YAg2ScH8 (I-4)

YAg2ScH8 was modelled from YAg2AlH8 (I-4; itself made from NaAlH4 by substitution) by replacing Al by Sc.

How was it computed?
PBEsol: plane-wave DFT (GPAW), gave the structure
PET-MAD-S 1.6: machine-learned potential, relaxed for itself

Computing times, on virtual CPUs of a shared server
Method | k-points | One run
PBEsol (GPAW) | 6×6×6 | 4.5 min on 2 CPUs
PET-MAD-S 1.6 | n/a | under 1 s on 1 CPU
One run is the wall time to compute the 12-atom cell from scratch, at fixed geometry with those k-points, plus any analysis of its bands, orbitals and charges, which differs between methods.

An atom moved by 0.9 Å as the cell relaxed, so its bonds may not be those that it was built with. In PBEsol, the valence edge lies off the points of symmetry and was only roughly located, which at times puts the hole mass 10% or more off.

Where are the atoms?
{"space_group": "I-4 (No. 82)", "abc_angstrom": [4.77, 4.77, 10.387], "angles": [90, 90, 90], "sites": [["H", "8g", 0.3092, 0.1636, 0.0767], ["H", "8g", 0.1381, 0.1964, 0.3389], ["Sc", "2b", 0, 0, 0.5], ["Y", "2d", 0.5, 0, 0.25], ["Ag", "2c", 0, 0.5, 0.25], ["Ag", "2a", 0, 0, 0]]}

Y has 8 H at 2.16 to 2.17 Å; Sc has 8 H at 2.01 to 2.03 Å; Ag has 4 H at 1.84 to 1.85 Å.

What does the calculation predict?
Property | PBEsol | PET-MAD-S 1.6
Band gap (eV) | 0.79 | n/a
Formation energy (eV/atom) | −0.274 | −0.246
Volume per atom (Å³) | 9.85 | 10.37
Harmonic-mean electron mass (m_e) | 0.444 | n/a
Harmonic-mean hole mass (m_e) | 0.36 | n/a

In PBEsol the gap is indirect; the valence edge is mainly Ag d and H s; the conduction edge is mainly Sc d and Y d.

What is known of its stability?
At 0 K, PET-MAD-S 1.6 finds almost no stiffness against one strain.